Relaxed structures: GeC

The crystal structure of GeC was changed from P63/mmc to NiAs type, rocksalt or WC type. The composition was held, and the atoms and the lattice relaxed within each structure's symmetry.

GeC (P63/mmc), started as P63/mmc, unstable to distortion according to a learned potential, relaxed in r2SCAN+D3(BJ) (VASP):
{"group": "P6_3/mmc", "cell": {"a": 3.21, "c": 7.983}, "sites": [["C", "2b", 0, 0, 0.25], ["Ge", "2c", "1/3", "2/3", 0.25]]}

GeC (P63/mmc), started as P63/mmc, unstable to distortion according to a learned potential, relaxed in rev-vdW-DF2 (VASP):
{"group": "P6_3/mmc", "cell": {"a": 3.231, "c": 8.021}, "sites": [["C", "2b", 0, 0, 0.25], ["Ge", "2c", "1/3", "2/3", 0.25]]}

GeC (P63/mmc), started as P63/mmc, unstable to distortion according to a learned potential, relaxed in PBEsol+D3(BJ) (GPAW):
{"group": "P6_3/mmc", "cell": {"a": 3.224, "c": 7.527}, "sites": [["C", "2b", 0, 0, 0.25], ["Ge", "2c", "1/3", "2/3", 0.25]]}

GeC (P63/mmc), started as NiAs type, unstable to distortion according to a learned potential, relaxed in PBEsol+D3(BJ) (GPAW):
{"group": "P6_3/mmc", "cell": {"a": 3.022, "c": 5.173}, "sites": [["C", "2c", "1/3", "2/3", 0.25], ["Ge", "2a", 0, 0, 0]]}

GeC (P-6m2), unstable to distortion according to a learned potential, relaxed in r2SCAN+D3(BJ) (VASP):
{"group": "P-6m2", "cell": {"a": 3.038, "c": 2.741}, "sites": [["C", "1d", "1/3", "2/3", 0.5], ["Ge", "1a", 0, 0, 0]]}

GeC (P-6m2), unstable to distortion according to a learned potential, relaxed in rev-vdW-DF2 (VASP):
{"group": "P-6m2", "cell": {"a": 3.063, "c": 2.776}, "sites": [["C", "1d", "1/3", "2/3", 0.5], ["Ge", "1a", 0, 0, 0]]}

GeC (P-6m2), unstable to distortion according to a learned potential, relaxed in PBEsol+D3(BJ) (GPAW):
{"group": "P-6m2", "cell": {"a": 3.003, "c": 2.738}, "sites": [["C", "1d", "1/3", "2/3", 0.5], ["Ge", "1a", 0, 0, 0]]}
